Relaxed structures: Sn2S3Se

In a sheet of Sn2S3Se, one Sn atom in 12 (next to 5 S and 1 Se) was replaced by Ge, Zr or Sb. All runs used one cell of 36 atoms, in which the atoms and the in-plane lattice relaxed.

A sheet of Sn2S3Se, relaxed in PBEsol:
36
Lattice="11.0679 0 0 0 12.75 0 0 0 16.2566" pbc="T T F"
Se 0 7.422 6.488
Se 3.689 7.422 6.488
Se 7.379 7.422 6.488
S 1.845 10.672 6.63
S 5.534 10.672 6.63
S 9.223 10.672 6.63
S 0 1.073 6.678
S 3.689 1.073 6.678
S 7.379 1.073 6.678
S 1.845 4.213 6.711
S 5.534 4.213 6.711
S 9.223 4.213 6.711
Sn 1.845 0 8.128
Sn 5.534 0 8.128
Sn 9.223 0 8.128
Sn 1.845 6.375 8.128
Sn 5.534 6.375 8.128
Sn 9.223 6.375 8.128
Sn 0 9.595 8.085
Sn 3.689 9.595 8.085
Sn 7.379 9.595 8.085
Sn 0 3.155 8.172
Sn 3.689 3.155 8.172
Sn 7.379 3.155 8.172
S 1.845 8.537 9.546
S 5.534 8.537 9.546
S 9.223 8.537 9.546
S 1.845 2.078 9.626
S 5.534 2.078 9.626
S 9.223 2.078 9.626
S 0 11.677 9.578
S 3.689 11.677 9.578
S 7.379 11.677 9.578
Se 0 5.328 9.769
Se 3.689 5.328 9.769
Se 7.379 5.328 9.769

Ge substituting for Sn (next to 5 S and 1 Se) in a sheet of Sn2S3Se, 1 in 12, relaxed in PBEsol:
36
Lattice="11.0079 0 0 0 12.6812 0 0 0 16.2566" pbc="T T F"
Se 3.666 7.38 6.49
Se 7.342 7.38 6.49
Se 0 7.508 6.531
S 5.504 10.609 6.621
S 0 1.064 6.672
S 3.655 1.058 6.667
S 7.353 1.058 6.667
S 1.823 4.209 6.711
S 5.504 4.184 6.711
S 9.184 4.209 6.711
S 1.73 10.552 6.666
S 9.278 10.552 6.666
Sn 5.504 -0.001 8.113
Sn 5.504 6.339 8.138
Sn 1.814 6.372 8.137
Sn 9.194 6.372 8.137
Sn 3.645 9.539 8.083
Sn 7.362 9.539 8.083
Ge 0 9.557 8.095
Sn 1.82 12.652 8.12
Sn 9.188 12.652 8.12
Sn 0 3.138 8.176
Sn 3.657 3.139 8.171
Sn 7.35 3.139 8.171
S 1.729 8.555 9.511
S 9.279 8.555 9.511
S 0 11.496 9.537
S 1.826 2.045 9.629
S 9.181 2.045 9.629
S 5.504 2.07 9.623
S 5.504 8.493 9.551
S 3.668 11.61 9.573
S 7.34 11.61 9.573
Se 0 5.298 9.783
Se 3.655 5.312 9.777
Se 7.353 5.312 9.777

Zr substituting for Sn (next to 5 S and 1 Se) in a sheet of Sn2S3Se, 1 in 12, relaxed in PBEsol:
36
Lattice="11.0776 0 0 0 12.7588 0 0 0 16.2566" pbc="T T F"
Se 3.679 7.44 6.488
Se 7.399 7.44 6.488
S 3.693 1.071 6.632
S 7.385 1.071 6.632
Se 0 7.54 6.571
S 5.539 10.677 6.601
S 0 1.038 6.666
S 1.837 4.207 6.67
S 5.539 4.238 6.672
S 9.241 4.207 6.67
S 1.76 10.62 6.729
S 9.318 10.62 6.729
Sn 5.539 0.006 8.078
Sn 0 3.143 8.138
Sn 3.694 3.159 8.121
Sn 7.383 3.159 8.121
Sn 1.825 6.368 8.091
Sn 5.539 6.386 8.122
Sn 9.252 6.368 8.091
Sn 3.69 9.616 8.066
Sn 7.388 9.616 8.066
Sn 1.862 12.748 8.097
Sn 9.215 12.748 8.097
Zr 0 9.612 8.479
S 5.539 8.561 9.522
S 1.859 2.08 9.583
S 5.539 2.08 9.576
S 9.218 2.08 9.583
S 1.92 8.499 9.629
S 9.157 8.499 9.629
S 3.703 11.696 9.555
S 7.374 11.696 9.555
Se 0 5.315 9.745
Se 3.683 5.318 9.731
Se 7.395 5.318 9.731
S 0 11.795 9.669

Sb substituting for Sn (next to 5 S and 1 Se) in a sheet of Sn2S3Se, 1 in 12, relaxed in PBEsol:
36
Lattice="11.0919 0 0 0 12.7518 0 0 0 16.2566" pbc="T T F"
Se 0 7.366 6.473
Se 3.699 7.417 6.497
Se 7.393 7.417 6.497
S 1.882 10.691 6.611
S 5.546 10.675 6.623
S 9.21 10.691 6.611
S 0 1.071 6.674
S 3.698 1.071 6.669
S 7.394 1.071 6.669
S 1.844 4.221 6.713
S 5.546 4.223 6.716
S 9.248 4.221 6.713
Sn 1.858 0.011 8.117
Sn 5.546 0.002 8.122
Sn 9.234 0.011 8.117
Sn 1.856 6.365 8.138
Sn 5.546 6.375 8.139
Sn 9.236 6.365 8.138
Sb 0 9.595 8.078
Sn 3.71 9.597 8.085
Sn 7.381 9.597 8.085
Sn 0 3.155 8.17
Sn 3.699 3.156 8.175
Sn 7.392 3.156 8.175
S 1.84 2.068 9.626
S 5.546 2.069 9.626
S 9.252 2.068 9.626
S 1.879 8.527 9.562
S 5.546 8.541 9.555
S 9.213 8.527 9.562
S 0 11.707 9.58
S 3.698 11.686 9.571
S 7.394 11.686 9.571
Se 0 5.329 9.773
Se 3.695 5.336 9.781
Se 7.397 5.336 9.781
